Relaxed structures: La2SbSe

Biaxial strain was applied to La2SbSe in the (001) plane. Positive strain is tensile. The atoms and the rest of the lattice relaxed, so that the only stress is the imposed one.

La2SbSe (Fd-3m), -1.2% biaxial strain in the (001) plane, relaxed in r2SCAN (VASP):
{"group": "I4_1/amd", "origin": 2, "cell": {"a": 8.853, "c": 12.712}, "sites": [["La", "16h", 0, 0.0071, 0.753], ["Sb", "8d", 0, 0, 0.5], ["Se", "8c", 0, 0, 0]]}

La2SbSe (Fd-3m), -1.2% biaxial strain in the (001) plane, relaxed in PBEsol (VASP):
{"group": "I4_1/amd", "origin": 2, "cell": {"a": 8.721, "c": 12.514}, "sites": [["La", "16h", 0, 0.0088, 0.7539], ["Sb", "8d", 0, 0, 0.5], ["Se", "8c", 0, 0, 0]]}

La2SbSe (Fd-3m), +1.2% biaxial strain in the (001) plane, relaxed in r2SCAN (VASP):
{"group": "I4_1/amd", "origin": 2, "cell": {"a": 9.069, "c": 12.632}, "sites": [["La", "16h", 0, 0.0056, 0.2536], ["Sb", "8c", 0, 0, 0], ["Se", "8d", 0, 0, 0.5]]}

La2SbSe (Fd-3m), +1.2% biaxial strain in the (001) plane, relaxed in PBEsol (VASP):
{"group": "I4_1/amd", "origin": 2, "cell": {"a": 8.933, "c": 12.452}, "sites": [["La", "16h", 0, 0.0074, 0.2543], ["Sb", "8c", 0, 0, 0], ["Se", "8d", 0, 0, 0.5]]}

La2SbSe (Fd-3m), +2.4% biaxial strain in the (001) plane, relaxed in r2SCAN (VASP):
{"group": "I4_1/amd", "origin": 2, "cell": {"a": 9.176, "c": 12.592}, "sites": [["La", "16h", 0, 0.0047, 0.254], ["Sb", "8c", 0, 0, 0], ["Se", "8d", 0, 0, 0.5]]}

La2SbSe (Fd-3m), +2.4% biaxial strain in the (001) plane, relaxed in PBEsol (VASP):
{"group": "I4_1/amd", "origin": 2, "cell": {"a": 9.039, "c": 12.421}, "sites": [["La", "16h", 0, 0.0066, 0.2545], ["Sb", "8c", 0, 0, 0], ["Se", "8d", 0, 0, 0.5]]}

La2SbSe (Fd-3m), +2.4% biaxial strain in the (001) plane, other dimensions held, relaxed in r2SCAN (VASP):
{"group": "I4_1/amd", "origin": 2, "cell": {"a": 9.176, "c": 12.673}, "sites": [["La", "16h", 0, 0.0048, 0.2536], ["Sb", "8c", 0, 0, 0], ["Se", "8d", 0, 0, 0.5]]}

La2SbSe (Fd-3m), +2.4% biaxial strain in the (001) plane, other dimensions held, relaxed in PBEsol (VASP):
{"group": "I4_1/amd", "origin": 2, "cell": {"a": 9.039, "c": 12.483}, "sites": [["La", "16h", 0, 0.0066, 0.2543], ["Sb", "8c", 0, 0, 0], ["Se", "8d", 0, 0, 0.5]]}
